Relaxed structures: CaO

Films of CaO were cut with (0001), (10-10), (11-20) or (10-11) faces. Each has the bulk's composition, and bare surfaces. The in-plane lattice was held at the bulk's, and all atoms relaxed.

CaO (P63/mmc), relaxed in HSE06 (our DFT code):
{"group": "P6_3/mmc", "cell": {"a": 3.984, "c": 4.771}, "sites": [["Ca", "2c", "1/3", "2/3", 0.25], ["O", "2d", "1/3", "2/3", 0.75]]}

CaO (P63/mmc), relaxed in LDA (CP2K):
{"group": "P6_3/mmc", "cell": {"a": 3.937, "c": 4.71}, "sites": [["Ca", "2c", "1/3", "2/3", 0.25], ["O", "2d", "1/3", "2/3", 0.75]]}

The (0001) surface of CaO (P63/mmc), 9.5 Å film, relaxed in HSE06 (our DFT code):
8
Lattice="3.9843 0 0 -1.9921 3.4505 0 0 0 20.115" pbc="T T F"
O 1.992 1.15 6.531
Ca 0 2.3 6.513
O 0 2.3 8.848
Ca 1.992 1.15 8.864
O 1.992 1.15 11.267
Ca 0 2.3 11.251
Ca 1.992 1.15 13.602
O 0 2.3 13.584

The (0001) surface of CaO (P63/mmc), 9.5 Å film, relaxed in PBEsol (our DFT code):
8
Lattice="3.9561 0 0 -1.9781 3.4261 0 0 0 20.115" pbc="T T F"
Ca 0 2.284 6.533
O 1.978 1.142 6.559
Ca 1.978 1.142 8.872
O 0 2.284 8.852
Ca 0 2.284 11.243
O 1.978 1.142 11.263
Ca 1.978 1.142 13.582
O 0 2.284 13.556

The (0001) surface of CaO (P63/mmc), 9.5 Å film, relaxed in r2SCAN (our DFT code):
8
Lattice="3.9814 0 0 -1.9907 3.448 0 0 0 20.115" pbc="T T F"
O 1.991 1.149 6.536
Ca 0 2.299 6.511
O 0 2.299 8.847
Ca 1.991 1.149 8.866
Ca 0 2.299 11.249
O 1.991 1.149 11.268
Ca 1.991 1.149 13.604
O 0 2.299 13.579

The (0001) surface of CaO (P63/mmc), 9.5 Å film, relaxed in LDA (CP2K):
8
Lattice="3.936 0 0 -1.968 3.4087 0 0 0 20.115" pbc="T T F"
Ca 0 2.272 6.543
O 1.968 1.136 6.587
Ca 1.968 1.136 8.883
O 0 2.272 8.859
Ca 0 2.272 11.232
O 1.968 1.136 11.256
O 0 2.272 13.528
Ca 1.968 1.136 13.572

The (10-10) surface of CaO (P63/mmc), 10.3 Å film, relaxed in HSE06 (our DFT code):
12
Lattice="3.9843 0 0 0 4.7708 0 0 0 20.9943" pbc="T T F"
O 1.992 1.193 6.571
Ca 1.992 3.578 6.551
Ca 0 1.193 7.616
O 0 3.578 7.603
O 0 1.193 9.94
Ca 0 3.578 9.932
Ca 1.992 1.193 11.063
O 1.992 3.578 11.055
O 1.992 1.193 13.392
Ca 1.992 3.578 13.378
Ca 0 1.193 14.444
O 0 3.578 14.423

The (10-10) surface of CaO (P63/mmc), 10.3 Å film, relaxed in PBEsol (our DFT code):
12
Lattice="3.9561 0 0 0 4.7433 0 0 0 20.9943" pbc="T T F"
O 1.978 1.186 6.597
Ca 1.978 3.557 6.568
Ca 0 1.186 7.64
O 0 3.557 7.62
O 0 1.186 9.945
Ca 0 3.557 9.933
O 1.978 3.557 11.049
Ca 1.978 1.186 11.061
O 1.978 1.186 13.374
Ca 1.978 3.557 13.354
Ca 0 1.186 14.427
O 0 3.557 14.398

The (10-10) surface of CaO (P63/mmc), 10.3 Å film, relaxed in r2SCAN (our DFT code):
12
Lattice="3.9814 0 0 0 4.7691 0 0 0 20.9943" pbc="T T F"
Ca 1.991 3.577 6.543
O 1.991 1.192 6.572
Ca 0 1.192 7.622
O 0 3.577 7.604
O 0 1.192 9.94
Ca 0 3.577 9.93
Ca 1.991 1.192 11.064
O 1.991 3.577 11.054
O 1.991 1.192 13.39
Ca 1.991 3.577 13.372
O 0 3.577 14.422
Ca 0 1.192 14.451

The (10-10) surface of CaO (P63/mmc), 10.3 Å film, relaxed in LDA (CP2K):
12
Lattice="3.936 0 0 0 4.7124 0 0 0 20.9943" pbc="T T F"
O 1.968 1.178 6.617
Ca 1.968 3.534 6.564
O 0 3.534 7.63
Ca 0 1.178 7.658
O 0 1.178 9.949
Ca 0 3.534 9.932
O 1.968 3.534 11.045
Ca 1.968 1.178 11.062
Ca 1.968 3.534 13.337
O 1.968 1.178 13.365
Ca 0 1.178 14.43
O 0 3.534 14.377

The (11-20) surface of CaO (P63/mmc), 9.9 Å film, relaxed in HSE06 (our DFT code):
20
Lattice="4.7708 0 0 0 6.9009 0 0 0 20.9123" pbc="T T F"
O 1.193 1.087 6.55
Ca 3.578 1.115 6.523
Ca 1.193 5.786 6.523
O 3.578 5.814 6.55
Ca 1.193 2.296 8.459
O 3.578 2.291 8.45
O 1.193 4.61 8.45
Ca 3.578 4.605 8.459
Ca 3.578 1.144 10.456
O 1.193 1.152 10.456
O 3.578 5.749 10.456
Ca 1.193 5.757 10.456
Ca 1.193 2.296 12.453
O 3.578 2.291 12.462
O 1.193 4.61 12.462
Ca 3.578 4.605 12.453
O 1.193 1.087 14.362
Ca 3.578 1.115 14.389
Ca 1.193 5.786 14.389
O 3.578 5.814 14.362

The (11-20) surface of CaO (P63/mmc), 9.9 Å film, relaxed in PBEsol (our DFT code):
20
Lattice="4.7433 0 0 0 6.8522 0 0 0 20.9123" pbc="T T F"
Ca 3.557 1.112 6.545
Ca 1.186 5.74 6.545
O 1.186 1.076 6.579
O 3.557 5.776 6.579
Ca 1.186 2.278 8.475
O 3.557 2.273 8.464
O 1.186 4.579 8.464
Ca 3.557 4.575 8.475
O 1.186 1.143 10.456
Ca 3.557 1.136 10.456
Ca 1.186 5.716 10.456
O 3.557 5.709 10.456
Ca 1.186 2.278 12.437
O 3.557 2.273 12.449
O 1.186 4.579 12.449
Ca 3.557 4.575 12.437
O 1.186 1.076 14.333
O 3.557 5.776 14.333
Ca 3.557 1.112 14.368
Ca 1.186 5.74 14.368

The (11-20) surface of CaO (P63/mmc), 9.9 Å film, relaxed in r2SCAN (our DFT code):
20
Lattice="4.7691 0 0 0 6.8959 0 0 0 20.9123" pbc="T T F"
Ca 3.577 1.12 6.518
Ca 1.192 5.776 6.518
O 1.192 1.086 6.552
O 3.577 5.81 6.552
Ca 1.192 2.293 8.462
O 3.577 2.288 8.452
O 1.192 4.607 8.452
Ca 3.577 4.603 8.462
Ca 3.577 1.144 10.456
O 1.192 1.151 10.456
O 3.577 5.745 10.456
Ca 1.192 5.752 10.456
Ca 1.192 2.293 12.45
Ca 3.577 4.603 12.45
O 3.577 2.288 12.46
O 1.192 4.607 12.46
O 1.192 1.086 14.36
Ca 3.577 1.12 14.394
Ca 1.192 5.776 14.394
O 3.577 5.81 14.36

The (11-20) surface of CaO (P63/mmc), 9.9 Å film, relaxed in LDA (CP2K):
20
Lattice="4.7124 0 0 0 6.8174 0 0 0 20.9123" pbc="T T F"
Ca 3.534 1.118 6.548
Ca 1.178 5.699 6.548
O 1.178 1.068 6.598
O 3.534 5.749 6.598
Ca 1.178 2.265 8.485
O 3.534 2.263 8.472
O 1.178 4.554 8.472
Ca 3.534 4.552 8.485
O 1.178 1.138 10.456
Ca 3.534 1.131 10.456
Ca 1.178 5.686 10.456
O 3.534 5.68 10.456
Ca 1.178 2.265 12.427
O 3.534 2.263 12.44
O 1.178 4.554 12.44
Ca 3.534 4.552 12.427
O 1.178 1.068 14.314
O 3.534 5.749 14.314
Ca 3.534 1.118 14.364
Ca 1.178 5.699 14.364

The (10-11) surface of CaO (P63/mmc), 8.3 Å film, relaxed in HSE06 (our DFT code):
12
Lattice="3.9843 0 0 -1.9921 5.8878 0 0 0 20.8692" pbc="T T F"
O 1.992 1.65 6.836
Ca 0 2.251 7.391
Ca 0 5.736 7.998
O 0 0.369 8.882
O 0 3.689 9.211
Ca 1.992 4.3 10.175
Ca 0 1.755 10.694
O 1.992 2.367 11.658
O 1.992 5.687 11.988
Ca 1.992 0.32 12.871
Ca 1.992 3.805 13.479
O 0 4.406 14.033

The (10-11) surface of CaO (P63/mmc), 8.3 Å film, relaxed in PBEsol (our DFT code):
12
Lattice="3.9561 0 0 -1.9781 5.8512 0 0 0 20.8692" pbc="T T F"
O 1.978 1.638 6.855
Ca 0 2.245 7.418
Ca 0 5.692 7.998
O 0 0.37 8.885
O 0 3.664 9.225
Ca 1.978 4.275 10.178
Ca 0 1.743 10.691
O 1.978 2.355 11.645
O 1.978 5.648 11.985
Ca 1.978 0.326 12.871
Ca 1.978 3.773 13.452
O 0 4.38 14.014

The (10-11) surface of CaO (P63/mmc), 8.3 Å film, relaxed in r2SCAN (our DFT code):
12
Lattice="3.9814 0 0 -1.9907 5.8849 0 0 0 20.8692" pbc="T T F"
O 1.991 1.65 6.834
Ca 0 2.255 7.397
Ca 0 5.724 7.986
O 0 0.369 8.876
O 0 3.685 9.217
Ca 1.991 4.299 10.178
Ca 0 1.753 10.691
O 1.991 2.368 11.652
O 1.991 5.684 11.993
Ca 1.991 0.329 12.884
Ca 1.991 3.798 13.472
O 0 4.403 14.035

The (10-11) surface of CaO (P63/mmc), 8.3 Å film, relaxed in LDA (CP2K):
12
Lattice="3.936 0 0 -1.968 5.816 0 0 0 20.8692" pbc="T T F"
O 1.968 1.626 6.882
Ca 0 2.234 7.431
Ca 0 5.636 7.999
O 0 0.36 8.887
O 0 3.639 9.237
Ca 1.968 4.249 10.185
Ca 0 1.733 10.684
O 1.968 2.343 11.632
O 1.968 5.622 11.983
Ca 1.968 0.346 12.87
Ca 1.968 3.748 13.438
O 0 4.356 13.987
